Relaxed structures: ScInAlN3

In ScInAlN3, every Al atom was replaced by B, Ga or Y. Each began in the structure of ScInAlN3, and the atoms and the lattice relaxed within its symmetry.

ScInBN3 (P-3m1), unstable to distortion according to a learned potential, relaxed in PBE (VASP):
{"group": "P-3m1", "cell": {"a": 3.047, "c": 14.895}, "sites": [["B", "2c", 0, 0, 0.2395], ["In", "2d", "1/3", "2/3", 0.5959], ["N", "1a", 0, 0, 0], ["N", "1b", 0, 0, 0.5], ["N", "2d", "1/3", "2/3", 0.3027], ["N", "2d", "1/3", "2/3", 0.8231], ["Sc", "2d", "1/3", "2/3", 0.0896]]}

ScInYN3 (P-3m1), relaxed in PBE (VASP):
{"group": "P-3m1", "cell": {"a": 3.347, "c": 16.19}, "sites": [["In", "2d", "1/3", "2/3", 0.584], ["N", "1a", 0, 0, 0], ["N", "1b", 0, 0, 0.5], ["N", "2d", "1/3", "2/3", 0.3321], ["N", "2d", "1/3", "2/3", 0.8416], ["Sc", "2d", "1/3", "2/3", 0.0789], ["Y", "2c", 0, 0, 0.2472]]}

ScInGaN3 (P-3m1), held on the lattice of ScInAlN3, relaxed in PBE (VASP):
{"group": "P-3m1", "cell": {"a": 3.141, "c": 15.446}, "sites": [["Ga", "2c", 0, 0, 0.2428], ["In", "2d", "1/3", "2/3", 0.5895], ["N", "1a", 0, 0, 0], ["N", "1b", 0, 0, 0.5], ["N", "2d", "1/3", "2/3", 0.3187], ["N", "2d", "1/3", "2/3", 0.8335], ["Sc", "2d", "1/3", "2/3", 0.0843]]}
